Relaxed structures: HfNbO4

The crystal structure of HfNbO4 was changed from R-3m to P21/c, Cmmm or I41/a. The composition was held, and the atoms and the lattice relaxed within each structure's symmetry.

HfNbO4 (P21/c), relaxed in PBE:
{"group": "P2_1/c", "cell": {"a": 5.778, "b": 4.859, "c": 5.837, "beta": 114.14}, "sites": [["Hf", "2a", 0, 0, 0], ["Nb", "2d", 0.5, 0, 0.5], ["O", "4e", 0.1556, 0.6941, 0.8526], ["O", "4e", 0.3563, 0.2037, 0.1606]]}

HfNbO4 (I41/a), relaxed in PBE:
{"group": "I4_1/a", "origin": 2, "cell": {"a": 5.091, "c": 10.441}, "sites": [["Hf", "4b", 0, 0.25, 0.625], ["Nb", "4a", 0, 0.25, 0.125], ["O", "16f", 0.2129, 0.4875, 0.7815]]}
